Tetragonal DyIrInGa4 from first principles

This crystal was built from YIrInGa4 (P4/mmm) by replacing Y by Dy.

The geometry is from PBEsol (VASP, 500 eV cutoff) under symmetry constraints. Single-point runs followed with r2SCAN (VASP). Values from the machine-learned potential SevenNet-l3i5 follow a separate relaxation.

Computing times, on virtual CPUs of a shared Intel Xeon server
Method | k-points | One run
PBEsol (VASP) | 9×9×6 | 2.5 min on 16 CPUs
r2SCAN (VASP) | 9×9×6 | 31 min on 6 CPUs
SevenNet-l3i5 | n/a | under 1 s on 1 CPU
One run is the wall time to compute the 7-atom cell from scratch, at fixed geometry with those k-points, plus any analysis of its bands, orbitals and charges, which differs between methods.

PBEsol: Without U the 4f levels lie too near the Fermi level. r2SCAN: Without U the 4f levels lie too near the Fermi level. The density of states is a broadened average over interpolated bands, and can be 20% or more from the value at the Fermi level itself. The spins were started parallel, and another order may lie lower.

data_DyIrInGa4
_symmetry_space_group_name_H-M 'P4/mmm'
_symmetry_Int_Tables_number 123
_cell_length_a 4.381
_cell_length_b 4.381
_cell_length_c 6.742
_cell_angle_alpha 90
_cell_angle_beta 90
_cell_angle_gamma 90
loop_
_atom_site_label
_atom_site_fract_x
_atom_site_fract_y
_atom_site_fract_z
Ga1 0 0.5 0.3043
Dy1 0 0 0
In1 0.5 0.5 0
Ir1 0 0 0.5

Property | Method and value
Formation energy (eV/atom) | PBEsol gives −0.569, SevenNet-l3i5 gives −0.544
Spin moment per atom (μB) | PBEsol gives 0.66, r2SCAN gives 0.67
Volume per atom (Å³) | PBEsol gives 18.49, SevenNet-l3i5 gives 19.32
Bulk modulus (GPa) | SevenNet-l3i5 gives 96
Density of states at E_F (states/eV per atom) | PBEsol gives 1.17, r2SCAN gives 0.66

It has no band gap in PBEsol, and the states at the Fermi level are mainly Dy f.

At 0 K, SevenNet-l3i5 finds no imaginary vibration in a supercell of 56 atoms.